Relaxed structures: Sc2SbS

Films of Sc2SbS with (001) faces were cut to different thicknesses. Each has the bulk's composition, and bare surfaces. Indices refer to the conventional cell of the ordered crystal (Pnma). The in-plane lattice was held at the bulk's, and all atoms relaxed.

Sc2SbS (Pnma), relaxed in PBEsol (VASP):
{"group": "Pnma", "cell": {"a": 6.627, "b": 3.94, "c": 13.071}, "sites": [["S", "4c", 0.0794, 0.75, 0.3961], ["Sb", "4c", 0.0954, 0.25, 0.1413], ["Sc", "4c", 0.1607, 0.25, 0.7582], ["Sc", "4c", 0.2378, 0.25, 0.4945]]}

The (001) surface of Sc2SbS (Pnma), 6.5 Å film, relaxed in r2SCAN (VASP):
8
Lattice="6.7033 0 0 0 4.0001 0 0 0 19.3183" pbc="T T F"
Sc 0.899 1 6.901
Sb 5.977 3 7.773
S 2.818 1 8.28
Sc 1.761 3 9.624
Sc 4.942 1 9.694
S 3.885 3 11.038
Sb 0.726 1 11.545
Sc 5.805 3 12.417

The (001) surface of Sc2SbS (Pnma), 6.5 Å film, relaxed in PBEsol (VASP):
8
Lattice="6.6271 0 0 0 3.9405 0 0 0 19.3183" pbc="T T F"
Sc 0.888 0.985 6.937
Sb 5.876 2.955 7.804
S 2.816 0.985 8.269
Sc 1.742 2.955 9.599
Sc 4.885 0.985 9.719
S 3.811 2.955 11.049
Sb 0.751 0.985 11.515
Sc 5.739 2.955 12.381

The (001) surface of Sc2SbS (Pnma), 13.1 Å film, relaxed in r2SCAN (VASP):
16
Lattice="6.7033 0 0 0 4.0001 0 0 0 25.8542" pbc="T T F"
Sc 0.932 1 6.825
Sb 6.01 3 7.751
S 2.854 1 8.215
Sc 1.802 3 9.552
Sc 4.988 1 9.651
S 3.928 3 10.978
Sb 0.649 1 11.495
Sc 5.65 3 12.83
Sc 2.299 3 13.024
Sb 4.001 1 14.359
S 0.576 3 14.877
Sc 1.636 1 16.203
Sc 5.154 3 16.302
S 6.205 1 17.639
Sb 2.659 3 18.103
Sc 4.284 1 19.029

The (001) surface of Sc2SbS (Pnma), 13.1 Å film, relaxed in PBEsol (VASP):
16
Lattice="6.6271 0 0 0 3.9405 0 0 0 25.8542" pbc="T T F"
Sc 0.921 0.985 6.924
Sb 5.903 2.955 7.811
S 2.855 0.985 8.247
Sc 1.783 2.955 9.58
Sc 4.93 0.985 9.713
S 3.865 2.955 11.01
Sb 0.662 0.985 11.511
Sc 5.589 2.955 12.807
Sc 2.276 2.955 13.047
Sb 3.975 0.985 14.343
S 0.552 2.955 14.844
Sc 1.617 0.985 16.141
Sc 5.096 2.955 16.274
S 6.169 0.985 17.607
Sb 2.589 2.955 18.043
Sc 4.234 0.985 18.93

The (001) surface of Sc2SbS (Pnma), 19.6 Å film, relaxed in r2SCAN (VASP):
24
Lattice="6.7033 0 0 0 4.0001 0 0 0 32.3901" pbc="T T F"
Sc 0.906 1 6.785
Sb 5.985 3 7.705
S 2.831 1 8.168
Sc 1.779 3 9.505
Sc 4.964 1 9.604
S 3.904 3 10.928
Sb 0.623 1 11.447
Sc 5.625 3 12.783
Sc 2.273 3 12.965
Sb 3.977 1 14.321
S 0.549 3 14.825
Sc 1.598 1 16.129
Sc 5.106 3 16.261
S 6.154 1 17.565
Sb 2.726 3 18.069
Sc 4.43 1 19.425
Sc 1.078 1 19.607
Sb 6.081 3 20.943
S 2.799 1 21.462
Sc 1.739 3 22.787
Sc 4.924 1 22.885
S 3.873 3 24.222
Sb 0.719 1 24.685
Sc 5.797 3 25.605

The (001) surface of Sc2SbS (Pnma), 19.6 Å film, relaxed in PBEsol (VASP):
24
Lattice="6.6271 0 0 0 3.9405 0 0 0 32.3901" pbc="T T F"
Sc 0.898 0.985 6.923
Sb 5.881 2.955 7.81
S 2.833 0.985 8.246
Sc 1.76 2.955 9.579
Sc 4.908 0.985 9.713
S 3.842 2.955 11.007
Sb 0.636 0.985 11.51
Sc 5.565 2.955 12.808
Sc 2.25 2.955 13.034
Sb 3.948 0.985 14.347
S 0.527 2.955 14.836
Sc 1.577 0.985 16.123
Sc 5.05 2.955 16.267
S 6.1 0.985 17.554
Sb 2.679 2.955 18.043
Sc 4.377 0.985 19.356
Sc 1.062 0.985 19.582
Sb 5.991 2.955 20.88
S 2.785 0.985 21.383
Sc 1.719 2.955 22.677
Sc 4.867 0.985 22.811
S 3.794 2.955 24.144
Sb 0.747 0.985 24.58
Sc 5.729 2.955 25.468
